Relaxed structures: Ni2AlO4

In Ni2AlO4, one Al atom in 4 was replaced by Co or Sn. All runs used one cell of 28 atoms, in which the atoms and the lattice relaxed.

Co substituting for Al in Ni2AlO4 (I41/amd), 1 in 4, spin-polarized, relaxed in r2SCAN:
{"group": "P-4m2", "cell": {"a": 5.752, "c": 8.039}, "sites": [["Al", "1c", 0.5, 0.5, 0.5], ["Al", "2g", 0, 0.5, 0.2518], ["Co", "1a", 0, 0, 0], ["Ni", "4j", 0, 0.2525, 0.6218], ["Ni", "4k", 0.2516, 0.5, 0.8729], ["O", "4j", 0, 0.2436, 0.3817], ["O", "4j", 0, 0.2677, 0.8576], ["O", "4k", 0.2421, 0.5, 0.6224], ["O", "4k", 0.2554, 0.5, 0.1243]]}

Co substituting for Al in Ni2AlO4 (I41/amd), 1 in 4, spin-polarized, relaxed in PBEsol:
{"group": "P-4m2", "cell": {"a": 5.718, "c": 8.026}, "sites": [["Al", "1c", 0.5, 0.5, 0.5], ["Al", "2g", 0, 0.5, 0.2503], ["Co", "1a", 0, 0, 0], ["Ni", "4j", 0, 0.2504, 0.6243], ["Ni", "4k", 0.2499, 0.5, 0.8742], ["O", "4j", 0, 0.2427, 0.38], ["O", "4j", 0, 0.2663, 0.8644], ["O", "4k", 0.242, 0.5, 0.6274], ["O", "4k", 0.2584, 0.5, 0.1213]]}

Sn substituting for Al in Ni2AlO4 (I41/amd), 1 in 4, spin-polarized, relaxed in r2SCAN:
{"group": "P-4m2", "cell": {"a": 5.795, "c": 8.205}, "sites": [["Al", "1c", 0.5, 0.5, 0.5], ["Al", "2g", 0, 0.5, 0.2517], ["Ni", "4j", 0, 0.2531, 0.6186], ["Ni", "4k", 0.2575, 0.5, 0.8704], ["O", "4j", 0, 0.2421, 0.3749], ["O", "4j", 0, 0.2736, 0.8592], ["O", "4k", 0.2449, 0.5, 0.6245], ["O", "4k", 0.25, 0.5, 0.1203], ["Sn", "1a", 0, 0, 0]]}

Sn substituting for Al in Ni2AlO4 (I41/amd), 1 in 4, spin-polarized, relaxed in PBEsol:
{"group": "P-4m2", "cell": {"a": 5.775, "c": 8.18}, "sites": [["Al", "1c", 0.5, 0.5, 0.5], ["Al", "2g", 0, 0.5, 0.2522], ["Ni", "4j", 0, 0.2532, 0.6183], ["Ni", "4k", 0.2576, 0.5, 0.8702], ["O", "4j", 0, 0.2404, 0.3766], ["O", "4j", 0, 0.2774, 0.8559], ["O", "4k", 0.2429, 0.5, 0.6245], ["O", "4k", 0.2522, 0.5, 0.1196], ["Sn", "1a", 0, 0, 0]]}

Sn substituting for Al in Ni2AlO4 (I41/amd), 1 in 4, spin-polarized, relaxed in HSE06:
{"group": "P-4m2", "cell": {"a": 5.893, "c": 7.956}, "sites": [["Al", "1c", 0.5, 0.5, 0.5], ["Al", "2g", 0, 0.5, 0.2481], ["Ni", "4j", 0, 0.2511, 0.6178], ["Ni", "4k", 0.2555, 0.5, 0.8712], ["O", "4j", 0, 0.2459, 0.3646], ["O", "4j", 0, 0.2793, 0.8697], ["O", "4k", 0.2531, 0.5, 0.6324], ["O", "4k", 0.2573, 0.5, 0.1138], ["Sn", "1a", 0, 0, 0]]}
